Trigonal PbMgI4 from first principles

This crystal was built from CaMgI4 (R-3m; itself made from CaCl2 by substitution) by replacing Ca by Pb.

rev-vdW-DF2: plane-wave DFT (VASP), gave the structure
G0W0@PBEsol: many-body GW (VASP), at the rev-vdW-DF2 geometry
r2SCAN: meta-GGA DFT (VASP), at the rev-vdW-DF2 geometry

Computing times, on virtual CPUs of a shared server
Method | k-points | One run
rev-vdW-DF2 (VASP) | 5×5×5 | not given
r2SCAN (VASP) | 5×5×5 | not given
HSE06@PBE (GPAW) | 3×3×3 | 2.3 min on 2 CPUs
G0W0@PBEsol (VASP) | 2×2×2 | not given
One run is the wall time to compute the 6-atom cell from scratch, at fixed geometry with those k-points, plus any analysis of its bands, orbitals and charges, which differs between methods.

A machine-learned potential finds that this structure, once disturbed, distorts and gains at least 161 meV per atom. The G0W0@PBEsol k-mesh misses a band edge, which was reached by a step of 0.39 eV along the rev-vdW-DF2 bands. Spin-orbit coupling is left out of the properties listed below, though the crystal holds I and Pb. The formation energy's elemental references include the I2 molecule. In rev-vdW-DF2, the conduction edge lies off the points of symmetry and was only roughly located, which at times puts the electron mass 10% or more off.

data_PbMgI4
_symmetry_space_group_name_H-M 'R-3m'
_symmetry_Int_Tables_number 166
_cell_length_a 5.957
_cell_length_b 5.957
_cell_length_c 21.908
_cell_angle_alpha 90
_cell_angle_beta 90
_cell_angle_gamma 120
loop_
_atom_site_label
_atom_site_fract_x
_atom_site_fract_y
_atom_site_fract_z
Mg1 0 0 0.5
Pb1 0 0 0
I1 0 0 0.3733
I2 0 0 0.1452

Band gap (eV): rev-vdW-DF2 gives 1.44, G0W0@PBEsol gives 2.14, r2SCAN gives 1.80
Formation energy (eV/atom): rev-vdW-DF2 gives −0.913
Volume per atom (Å³): rev-vdW-DF2 gives 37.40
Harmonic-mean electron mass (m_e): rev-vdW-DF2 gives 0.680, r2SCAN gives 0.744

In rev-vdW-DF2 the gap is indirect; the valence edge is mainly I p; the conduction edge is mainly Pb p. G0W0@LDA in the program ABINIT has no result, as it failed a test of convergence.

At 0 K, rev-vdW-DF2 finds it unstable, with imaginary vibration at the zone centre (down to 129i cm⁻¹).